Relaxed structures: Pt7Cu

In Pt7Cu, one Pt atom in 28 (next to 12 Pt) was replaced by Ni, Pd or Au. All runs used one cell of 32 atoms, in which the atoms and the lattice relaxed.

Pt7Cu (Fm-3m), relaxed in BEEF-vdW (VASP):
{"group": "Fm-3m", "cell": {"a": 7.916}, "sites": [["Cu", "4b", 0, 0, 0.5], ["Pt", "4a", 0, 0, 0], ["Pt", "24d", 0, 0.25, 0.25]]}

Pt7Cu (Fm-3m), relaxed in r2SCAN+rVV10 (our DFT code):
{"group": "Fm-3m", "cell": {"a": 7.775}, "sites": [["Cu", "4b", 0, 0, 0.5], ["Pt", "4a", 0, 0, 0], ["Pt", "24d", 0, 0.25, 0.25]]}

Ni substituting for Pt (next to 12 Pt) in Pt7Cu (Fm-3m), 1 in 28, relaxed in r2SCAN (our DFT code):
{"group": "Pm-3m", "cell": {"a": 7.78}, "sites": [["Cu", "1b", 0.5, 0.5, 0.5], ["Cu", "3d", 0, 0, 0.5], ["Ni", "1a", 0, 0, 0], ["Pt", "3c", 0, 0.5, 0.5], ["Pt", "12i", 0, 0.2464, 0.2464], ["Pt", "12j", 0.2487, 0.2487, 0.5]]}

Ni substituting for Pt (next to 12 Pt) in Pt7Cu (Fm-3m), 1 in 28, relaxed in PBEsol (our DFT code):
{"group": "Pm-3m", "cell": {"a": 7.738}, "sites": [["Cu", "1b", 0.5, 0.5, 0.5], ["Cu", "3d", 0, 0, 0.5], ["Ni", "1a", 0, 0, 0], ["Pt", "3c", 0, 0.5, 0.5], ["Pt", "12i", 0, 0.2467, 0.2467], ["Pt", "12j", 0.2488, 0.2488, 0.5]]}

Ni substituting for Pt (next to 12 Pt) in Pt7Cu (Fm-3m), 1 in 28, relaxed in BEEF-vdW (VASP):
{"group": "Pm-3m", "cell": {"a": 7.891}, "sites": [["Cu", "1b", 0.5, 0.5, 0.5], ["Cu", "3d", 0, 0, 0.5], ["Ni", "1a", 0, 0, 0], ["Pt", "3c", 0, 0.5, 0.5], ["Pt", "12i", 0, 0.2466, 0.2466], ["Pt", "12j", 0.2487, 0.2487, 0.5]]}

Ni substituting for Pt (next to 12 Pt) in Pt7Cu (Fm-3m), 1 in 28, relaxed in r2SCAN+rVV10 (our DFT code):
{"group": "Pm-3m", "cell": {"a": 7.75}, "sites": [["Cu", "1b", 0.5, 0.5, 0.5], ["Cu", "3d", 0, 0, 0.5], ["Ni", "1a", 0, 0, 0], ["Pt", "3c", 0, 0.5, 0.5], ["Pt", "12i", 0, 0.2465, 0.2465], ["Pt", "12j", 0.2487, 0.2487, 0.5]]}

Ni substituting for Pt (next to 12 Pt) in Pt7Cu (Fm-3m), 1 in 28, relaxed in HSE06 (our DFT code):
{"group": "Pm-3m", "cell": {"a": 7.761}, "sites": [["Cu", "1b", 0.5, 0.5, 0.5], ["Cu", "3d", 0, 0, 0.5], ["Ni", "1a", 0, 0, 0], ["Pt", "3c", 0, 0.5, 0.5], ["Pt", "12i", 0, 0.2461, 0.2461], ["Pt", "12j", 0.2484, 0.2484, 0.5]]}

Pd substituting for Pt (next to 12 Pt) in Pt7Cu (Fm-3m), 1 in 28, relaxed in r2SCAN (our DFT code):
{"group": "Pm-3m", "cell": {"a": 7.802}, "sites": [["Cu", "1b", 0.5, 0.5, 0.5], ["Cu", "3d", 0, 0, 0.5], ["Pd", "1a", 0, 0, 0], ["Pt", "3c", 0, 0.5, 0.5], ["Pt", "12i", 0, 0.2498, 0.2498], ["Pt", "12j", 0.2496, 0.2496, 0.5]]}

Pd substituting for Pt (next to 12 Pt) in Pt7Cu (Fm-3m), 1 in 28, relaxed in PBEsol (our DFT code):
{"group": "Pm-3m", "cell": {"a": 7.759}, "sites": [["Cu", "1b", 0.5, 0.5, 0.5], ["Cu", "3d", 0, 0, 0.5], ["Pd", "1a", 0, 0, 0], ["Pt", "3c", 0, 0.5, 0.5], ["Pt", "12i", 0, 0.2497, 0.2497], ["Pt", "12j", 0.2496, 0.2496, 0.5]]}

Pd substituting for Pt (next to 12 Pt) in Pt7Cu (Fm-3m), 1 in 28, relaxed in BEEF-vdW (VASP):
{"group": "Pm-3m", "cell": {"a": 7.914}, "sites": [["Cu", "1b", 0.5, 0.5, 0.5], ["Cu", "3d", 0, 0, 0.5], ["Pd", "1a", 0, 0, 0], ["Pt", "3c", 0, 0.5, 0.5], ["Pt", "12i", 0, 0.2499, 0.2499], ["Pt", "12j", 0.2497, 0.2497, 0.5]]}

Pd substituting for Pt (next to 12 Pt) in Pt7Cu (Fm-3m), 1 in 28, relaxed in r2SCAN+rVV10 (our DFT code):
{"group": "Pm-3m", "cell": {"a": 7.772}, "sites": [["Cu", "1b", 0.5, 0.5, 0.5], ["Cu", "3d", 0, 0, 0.5], ["Pd", "1a", 0, 0, 0], ["Pt", "3c", 0, 0.5, 0.5], ["Pt", "12i", 0, 0.2497, 0.2497], ["Pt", "12j", 0.2496, 0.2496, 0.5]]}

Pd substituting for Pt (next to 12 Pt) in Pt7Cu (Fm-3m), 1 in 28, relaxed in HSE06 (our DFT code):
{"group": "Pm-3m", "cell": {"a": 7.783}, "sites": [["Cu", "1b", 0.5, 0.5, 0.5], ["Cu", "3d", 0, 0, 0.5], ["Pd", "1a", 0, 0, 0], ["Pt", "3c", 0, 0.5, 0.5], ["Pt", "12i", 0, 0.2498, 0.2498], ["Pt", "12j", 0.2495, 0.2495, 0.5]]}

Au substituting for Pt (next to 12 Pt) in Pt7Cu (Fm-3m), 1 in 28, relaxed in r2SCAN (our DFT code):
{"group": "Pm-3m", "cell": {"a": 7.818}, "sites": [["Au", "1a", 0, 0, 0], ["Cu", "1b", 0.5, 0.5, 0.5], ["Cu", "3d", 0, 0, 0.5], ["Pt", "3c", 0, 0.5, 0.5], ["Pt", "12i", 0, 0.2516, 0.2516], ["Pt", "12j", 0.25, 0.25, 0.5]]}

Au substituting for Pt (next to 12 Pt) in Pt7Cu (Fm-3m), 1 in 28, relaxed in PBEsol (our DFT code):
{"group": "Pm-3m", "cell": {"a": 7.774}, "sites": [["Au", "1a", 0, 0, 0], ["Cu", "1b", 0.5, 0.5, 0.5], ["Cu", "3d", 0, 0, 0.5], ["Pt", "3c", 0, 0.5, 0.5], ["Pt", "12i", 0, 0.2515, 0.2515], ["Pt", "12j", 0.2501, 0.2501, 0.5]]}

Au substituting for Pt (next to 12 Pt) in Pt7Cu (Fm-3m), 1 in 28, relaxed in BEEF-vdW (VASP):
{"group": "Pm-3m", "cell": {"a": 7.931}, "sites": [["Au", "1a", 0, 0, 0], ["Cu", "1b", 0.5, 0.5, 0.5], ["Cu", "3d", 0, 0, 0.5], ["Pt", "3c", 0, 0.5, 0.5], ["Pt", "12i", 0, 0.2518, 0.2518], ["Pt", "12j", 0.2501, 0.2501, 0.5]]}

Au substituting for Pt (next to 12 Pt) in Pt7Cu (Fm-3m), 1 in 28, relaxed in r2SCAN+rVV10 (our DFT code):
{"group": "Pm-3m", "cell": {"a": 7.787}, "sites": [["Au", "1a", 0, 0, 0], ["Cu", "1b", 0.5, 0.5, 0.5], ["Cu", "3d", 0, 0, 0.5], ["Pt", "3c", 0, 0.5, 0.5], ["Pt", "12i", 0, 0.2516, 0.2516], ["Pt", "12j", 0.25, 0.25, 0.5]]}

Au substituting for Pt (next to 12 Pt) in Pt7Cu (Fm-3m), 1 in 28, relaxed in HSE06 (our DFT code):
{"group": "Pm-3m", "cell": {"a": 7.8}, "sites": [["Au", "1a", 0, 0, 0], ["Cu", "1b", 0.5, 0.5, 0.5], ["Cu", "3d", 0, 0, 0.5], ["Pt", "3c", 0, 0.5, 0.5], ["Pt", "12i", 0, 0.2519, 0.2519], ["Pt", "12j", 0.25, 0.25, 0.5]]}
